Relaxed structures: Sn2Ge3Si3

In Sn2Ge3Si3, one Ge atom in 12 (site 3 of 3) was replaced by Ga, As or In. All runs used one cell of 32 atoms, in which the atoms and the lattice relaxed.

Sn2Ge3Si3 (P3m1), relaxed in PBEsol:
{"group": "P3m1", "cell": {"a": 4.1, "c": 13.444}, "sites": [["Ge", "1a", 0, 0, 0.0983], ["Ge", "1b", "1/3", "2/3", 0.8259], ["Ge", "1c", "2/3", "1/3", 0.1551], ["Si", "1a", 0, 0, 0.4225], ["Si", "1a", 0, 0, 0.5966], ["Si", "1b", "1/3", "2/3", 0.6467], ["Sn", "1a", 0, 0, 0.9023], ["Sn", "1c", "2/3", "1/3", 0.3526]]}

Ga substituting for Ge (site 3 of 3) in Sn2Ge3Si3 (P3m1), 1 in 12, relaxed in PBEsol:
{"group": "P3m1", "cell": {"a": 8.156, "c": 13.54}, "sites": [["Ga", "1a", 0, 0, 0.1816], ["Ge", "1b", "1/3", "2/3", 0.9037], ["Ge", "1c", "2/3", "1/3", 0.844], ["Ge", "3d", 0.167, 0.334, 0.8435], ["Ge", "3d", 0.3339, 0.1669, 0.902], ["Ge", "3d", 0.5024, 0.0048, 0.1729], ["Si", "1a", 0, 0, 0.3565], ["Si", "1b", "1/3", "2/3", 0.4025], ["Si", "1b", "1/3", "2/3", 0.5757], ["Si", "3d", 0.3336, 0.1668, 0.4053], ["Si", "3d", 0.3351, 0.1675, 0.5778], ["Si", "3d", 0.5003, 0.0007, 0.3514], ["Sn", "1b", "1/3", "2/3", 0.0992], ["Sn", "1c", "2/3", "1/3", 0.6496], ["Sn", "3d", 0.1669, 0.3338, 0.6473], ["Sn", "3d", 0.3247, 0.1623, 0.0956]]}

As substituting for Ge (site 3 of 3) in Sn2Ge3Si3 (P3m1), 1 in 12, relaxed in PBEsol:
{"group": "P3m1", "cell": {"a": 8.216, "c": 13.425}, "sites": [["As", "1a", 0, 0, 0.1728], ["Ge", "1b", "1/3", "2/3", 0.9005], ["Ge", "1c", "2/3", "1/3", 0.8451], ["Ge", "3d", 0.0049, 0.5024, 0.1764], ["Ge", "3d", 0.167, 0.3339, 0.8442], ["Ge", "3d", 0.3319, 0.166, 0.9007], ["Si", "1a", 0, 0, 0.3549], ["Si", "1b", "1/3", "2/3", 0.4046], ["Si", "1b", "1/3", "2/3", 0.5785], ["Si", "3d", 0.0005, 0.5003, 0.3557], ["Si", "3d", 0.3323, 0.1661, 0.577], ["Si", "3d", 0.3343, 0.1672, 0.4026], ["Sn", "1b", "1/3", "2/3", 0.0962], ["Sn", "1c", "2/3", "1/3", 0.6456], ["Sn", "3d", 0.1666, 0.3332, 0.6464], ["Sn", "3d", 0.3429, 0.1715, 0.0976]]}

In substituting for Ge (site 3 of 3) in Sn2Ge3Si3 (P3m1), 1 in 12, spin-polarized, relaxed in PBEsol:
{"group": "P3m1", "cell": {"a": 8.18, "c": 13.654}, "sites": [["Ge", "1b", "1/3", "2/3", 0.9027], ["Ge", "1c", "2/3", "1/3", 0.8402], ["Ge", "3d", 0.1676, 0.3351, 0.8428], ["Ge", "3d", 0.3361, 0.168, 0.8976], ["Ge", "3d", 0.5005, 0.001, 0.1758], ["In", "1a", 0, 0, 0.1832], ["Si", "1a", 0, 0, 0.3673], ["Si", "1b", "1/3", "2/3", 0.4037], ["Si", "1b", "1/3", "2/3", 0.5756], ["Si", "3d", 0.335, 0.1675, 0.4081], ["Si", "3d", 0.3357, 0.1678, 0.579], ["Si", "3d", 0.5004, 0.0009, 0.3541], ["Sn", "1b", "1/3", "2/3", 0.0974], ["Sn", "1c", "2/3", "1/3", 0.6487], ["Sn", "3d", 0.1672, 0.3344, 0.6469], ["Sn", "3d", 0.3433, 0.1716, 0.0896]]}
